Relaxed structures: K8Y4Sb4Se15I

A second I atom was put on Se sites at different distances from the first, in I-doped K2YSbSe4. All runs used one cell of 32 atoms, in which the atoms and the lattice relaxed.

K8Y4Sb4Se15I (Cm), relaxed in r2SCAN:
{"group": "Cm", "cell": {"a": 14.734, "b": 17.305, "c": 9.019, "beta": 122.89}, "sites": [["I", "2a", 0.2533, 0.5, 0.2705], ["K", "2a", 0.0017, 0, 0.9959], ["K", "2a", 0.488, 0, 0.9917], ["K", "4b", 0.0002, 0.2519, 0.0023], ["K", "4b", 0.2487, 0.1248, 0.0038], ["K", "4b", 0.2503, 0.369, 0.9884], ["Sb", "2a", 0.0032, 0.5, 0.4927], ["Sb", "2a", 0.0229, 0, 0.4959], ["Sb", "4b", 0.4949, 0.2515, 0.5115], ["Se", "2a", 0.2377, 0, 0.7044], ["Se", "2a", 0.2386, 0.5, 0.7012], ["Se", "2a", 0.266, 0, 0.2955], ["Se", "4b", 0.0174, 0.3761, 0.2973], ["Se", "4b", 0.0195, 0.1232, 0.2961], ["Se", "4b", 0.236, 0.2445, 0.7095], ["Se", "4b", 0.2629, 0.251, 0.2968], ["Se", "4b", 0.4803, 0.3723, 0.7032], ["Se", "4b", 0.4837, 0.1257, 0.7059], ["Y", "4b", 0.2478, 0.3657, 0.5151], ["Y", "4b", 0.2525, 0.1253, 0.4962]]}

K8Y4Sb4Se15I (Cm), relaxed in PBEsol:
{"group": "Cm", "cell": {"a": 14.537, "b": 17.052, "c": 8.934, "beta": 122.69}, "sites": [["I", "2a", 0.2541, 0.5, 0.2734], ["K", "2a", 0.4877, 0, 0.9927], ["K", "2a", 0.4998, 0.5, 0.9994], ["K", "4b", 0.0017, 0.2512, 0.0005], ["K", "4b", 0.2491, 0.1246, 0.0041], ["K", "4b", 0.2499, 0.3691, 0.9879], ["Sb", "2a", 0.0018, 0.5, 0.5005], ["Sb", "2a", 0.0192, 0, 0.5096], ["Sb", "4b", 0.4972, 0.2512, 0.5019], ["Se", "2a", 0.2369, 0.5, 0.7006], ["Se", "2a", 0.2374, 0, 0.7059], ["Se", "2a", 0.2643, 0, 0.2943], ["Se", "4b", 0.0177, 0.3738, 0.2977], ["Se", "4b", 0.018, 0.1253, 0.2969], ["Se", "4b", 0.2368, 0.2444, 0.7096], ["Se", "4b", 0.264, 0.2512, 0.2961], ["Se", "4b", 0.4814, 0.3759, 0.7019], ["Se", "4b", 0.4836, 0.124, 0.7049], ["Y", "4b", 0.2486, 0.3658, 0.5149], ["Y", "4b", 0.2513, 0.1249, 0.4953]]}

K4Y2Sb2Se7I (Cm), close pair, relaxed in r2SCAN:
{"group": "Cm", "cell": {"a": 14.924, "b": 17.761, "c": 9.059, "beta": 123.84}, "sites": [["I", "2a", 0.241, 0.5, 0.2584], ["I", "2a", 0.2487, 0.5, 0.7168], ["K", "2a", 0.0158, 0, 0.9902], ["K", "2a", 0.4777, 0, 0.0291], ["K", "4b", 0.001, 0.2388, 0.0017], ["K", "4b", 0.25, 0.1261, 0.0009], ["K", "4b", 0.2546, 0.3627, 0.0002], ["Sb", "2a", 0.016, 0, 0.4904], ["Sb", "2a", 0.466, 0, 0.597], ["Sb", "4b", 0.0005, 0.2493, 0.4911], ["Se", "2a", 0.2309, 0, 0.7035], ["Se", "2a", 0.2695, 0, 0.2991], ["Se", "4b", 0.0214, 0.3588, 0.2912], ["Se", "4b", 0.025, 0.1127, 0.2859], ["Se", "4b", 0.2354, 0.2426, 0.7035], ["Se", "4b", 0.2633, 0.2426, 0.29], ["Se", "4b", 0.4764, 0.3761, 0.6881], ["Se", "4b", 0.4866, 0.1507, 0.7052], ["Y", "4b", 0.2475, 0.3534, 0.4949], ["Y", "4b", 0.2556, 0.1211, 0.505]]}

K4Y2Sb2Se7I (Cm), close pair, relaxed in PBEsol:
{"group": "Cm", "cell": {"a": 14.719, "b": 17.347, "c": 8.994, "beta": 123.37}, "sites": [["I", "2a", 0.239, 0.5, 0.7082], ["I", "2a", 0.2463, 0.5, 0.2678], ["K", "2a", 0.0048, 0, 0.9923], ["K", "2a", 0.4818, 0, 0.0093], ["K", "4b", 0.0041, 0.24, 0.0058], ["K", "4b", 0.2518, 0.1252, 0.0016], ["K", "4b", 0.254, 0.3623, 0.9998], ["Sb", "2a", 0.0134, 0, 0.5063], ["Sb", "2a", 0.4561, 0, 0.5679], ["Sb", "4b", 0.004, 0.2474, 0.4902], ["Se", "2a", 0.2314, 0, 0.7053], ["Se", "2a", 0.254, 0, 0.2735], ["Se", "4b", 0.0225, 0.3618, 0.293], ["Se", "4b", 0.0236, 0.1171, 0.2929], ["Se", "4b", 0.2381, 0.242, 0.7053], ["Se", "4b", 0.2674, 0.2427, 0.2931], ["Se", "4b", 0.478, 0.3783, 0.6915], ["Se", "4b", 0.4881, 0.1478, 0.7111], ["Y", "4b", 0.2477, 0.3537, 0.4955], ["Y", "4b", 0.2572, 0.1184, 0.5051]]}

K4Y2Sb2Se7I (P1), middle pair, relaxed in r2SCAN:
32
Lattice="4.9851 -0.0535 7.6471 -7.4355 8.7097 -0.0551 -7.4514 -8.7218 0.0776" pbc="T T T"
K -3.596 2.323 -0.006
K -7.512 -8.583 0.076
K -3.717 -2.301 0.111
K -7.576 -0.379 0.155
I -6.307 2.105 2.016
Se -9.766 -4.197 2.111
Se -6.295 6.771 2.107
Se -2.472 -4.458 2.248
Se -6.426 -6.464 2.349
Se -6.224 -2.387 2.278
Se -9.974 -0.013 2.269
Se -2.438 0.007 2.399
Sb -12.327 -0.066 3.574
Y -1.204 -2.43 3.741
Sb -5.144 -4.493 3.756
Y -8.553 -2.132 3.884
Y -1.524 2.442 3.873
Y -8.79 2.203 3.971
Sb -4.093 4.451 4.02
Sb -4.627 -0.226 4.075
Se -3.637 6.728 5.246
Se -3.749 -6.575 5.444
Se -7.455 -4.344 5.426
Se -3.648 -2.32 5.371
Se -7.516 0.005 5.398
Se -7.542 4.328 5.364
I -0.059 -0.02 5.598
Se -3.65 1.616 5.664
K -2.527 4.387 7.509
K -2.428 -4.452 7.607
K -6.287 -2.152 7.637
K -6.268 2.135 7.596

K4Y2Sb2Se7I (P1), middle pair, relaxed in PBEsol:
32
Lattice="4.8574 -0.0425 7.5064 -7.3474 8.7603 0.0254 -7.2352 -8.6627 0.0476" pbc="T T T"
K -3.605 -2.274 0.136
K -10.982 -2.082 0.059
K -7.415 -0.177 0.054
K -3.494 2.328 0.05
I -6.151 2.185 2.067
Se -6.251 -6.337 2.192
Se -2.383 -4.442 2.221
Se -6.141 -2.272 2.213
Se -9.658 0.068 2.239
Se -6.153 6.754 2.187
Se -2.337 -0.024 2.313
Se -2.501 4.464 2.319
Sb -12.014 0.092 3.517
Y -1.169 -2.377 3.648
Sb -4.993 -4.394 3.669
Y -1.367 2.369 3.717
Y -8.424 -2.1 3.836
Sb -4.603 -0.19 3.94
Y -8.603 2.243 3.942
Sb -4.567 4.535 4.322
Se -3.727 6.848 5.239
Se -3.636 -6.492 5.288
Se -7.295 -4.304 5.349
Se -3.574 -2.28 5.269
Se -7.303 0.05 5.324
Se -3.628 1.864 5.362
Se -7.379 4.409 5.372
I -0.005 0.008 5.45
K -2.47 -4.334 7.509
K -6.113 2.215 7.514
K -2.518 4.469 7.453
K -2.378 -8.602 7.55

K4Y2Sb2Se7I (Cm), far pair, relaxed in r2SCAN:
{"group": "Cm", "cell": {"a": 15.006, "b": 17.077, "c": 9.29, "beta": 122.83}, "sites": [["I", "2a", 0.2747, 0.5, 0.3118], ["I", "2a", 0.2875, 0, 0.8032], ["K", "2a", 0.0057, 0, 0.9691], ["K", "2a", 0.0323, 0.5, 0.0176], ["K", "4b", 0.2457, 0.1342, 0.023], ["K", "4b", 0.2519, 0.3707, 0.9928], ["K", "4b", 0.4888, 0.2369, 0.9925], ["Sb", "2a", 0.0019, 0.5, 0.4688], ["Sb", "2a", 0.0452, 0, 0.4181], ["Sb", "4b", 0.4842, 0.2513, 0.527], ["Se", "2a", 0.2406, 0.5, 0.7088], ["Se", "2a", 0.2749, 0, 0.3029], ["Se", "4b", 0.0154, 0.1262, 0.2404], ["Se", "4b", 0.0186, 0.3821, 0.2951], ["Se", "4b", 0.2222, 0.2406, 0.7016], ["Se", "4b", 0.2557, 0.2521, 0.3056], ["Se", "4b", 0.475, 0.361, 0.7154], ["Se", "4b", 0.4762, 0.1298, 0.6962], ["Y", "4b", 0.2393, 0.1202, 0.4861], ["Y", "4b", 0.2456, 0.3653, 0.5243]]}

K4Y2Sb2Se7I (Cm), far pair, relaxed in PBEsol:
{"group": "Cm", "cell": {"a": 14.746, "b": 16.76, "c": 9.144, "beta": 122.36}, "sites": [["I", "2a", 0.2786, 0.5, 0.3126], ["I", "2a", 0.2903, 0, 0.8007], ["K", "2a", 0.002, 0, 0.9771], ["K", "2a", 0.0348, 0.5, 0.0283], ["K", "4b", 0.245, 0.133, 0.0197], ["K", "4b", 0.2478, 0.3698, 0.989], ["K", "4b", 0.49, 0.239, 0.9887], ["Sb", "2a", 0.0009, 0.5, 0.4791], ["Sb", "2a", 0.0469, 0, 0.4365], ["Sb", "4b", 0.4878, 0.2508, 0.5157], ["Se", "2a", 0.2364, 0.5, 0.7067], ["Se", "2a", 0.2709, 0, 0.2982], ["Se", "4b", 0.0114, 0.13, 0.2547], ["Se", "4b", 0.019, 0.378, 0.2972], ["Se", "4b", 0.2224, 0.2404, 0.7012], ["Se", "4b", 0.2563, 0.2512, 0.3016], ["Se", "4b", 0.4761, 0.1263, 0.6933], ["Se", "4b", 0.4762, 0.3641, 0.7104], ["Y", "4b", 0.2398, 0.12, 0.4866], ["Y", "4b", 0.2478, 0.3655, 0.5222]]}
